Computed properties of ScGe2BiTe5 (P3m1)

The starting structure is that of Ge2Bi2Te5 (P-3m1), with 1/2 of the Bi replaced by Sc in one ordered arrangement.

r2SCAN+rVV10: meta-GGA DFT (VASP), gave the structure
G0W0@PBEsol: many-body GW (VASP), at the r2SCAN+rVV10 geometry
rev-vdW-DF2: plane-wave DFT (VASP), relaxed for itself

Computing times, on virtual CPUs of a shared AMD EPYC server
Method | k-points | One run
r2SCAN+rVV10 (VASP) | 7×7×2 | not given
rev-vdW-DF2 (VASP) | 7×7×2 | not given
TASK (VASP) | 7×7×2 | not given
GLLB-SC (GPAW) | 7×7×2 | 2.6 min on 2 CPUs
B1WC (VASP) | 4×4×1 | not given
HSE06 (VASP) | 4×4×1 | not given
G0W0@PBEsol (VASP) | 4×4×1 | not given
evGW0@r2SCAN (VASP) | 3×3×1 | not given
One run is the wall time to compute the 9-atom cell from scratch, at fixed geometry with those k-points, plus any analysis of its bands, orbitals and charges, which differs between methods. Semilocal runs correct the energies, forces and stresses of HSE06 (VASP) for a coarse k-mesh, and a single run's time leaves them out.

The G0W0@PBEsol k-mesh misses a band edge, which was reached by a step of 0.22 eV along the r2SCAN+rVV10 bands. Spin-orbit coupling is left out of the properties listed below, though the crystal holds Bi and Te.

Property | r2SCAN+rVV10 | G0W0@PBEsol | rev-vdW-DF2
Band gap (eV) | 0.70 | 0.90 | 0.61
Formation energy (eV/atom) | −0.466 | n/a | −0.434
Volume per atom (Å³) | 29.67 | n/a | 29.72
Harmonic-mean electron mass (m_e) | 0.266 | n/a | n/a

In r2SCAN+rVV10 the gap is nearly direct; the valence edge is mainly Te p; the conduction edge is mainly Ge p and Bi p. The self-consistent evGW0@r2SCAN in the program VASP gives a band gap of 0.96 eV. The hybrid B1WC in the program VASP disagrees on the band gap, giving 1.22 eV.

The crystal is trigonal (P3m1). Its primitive cell in extended XYZ format, in Å:
9
Lattice="-2.1154 3.664 0 -2.1154 -3.664 0 0 0 17.2246" pbc="T T T"
Sc 0 0 11.828
Ge -2.115 -1.221 1.686
Ge -2.115 1.221 15.497
Te -2.115 -1.221 7.284
Te -2.115 1.221 10.306
Te -2.115 -1.221 13.64
Te -2.115 1.221 3.269
Te 0 0 17.091
Bi 0 0 5.523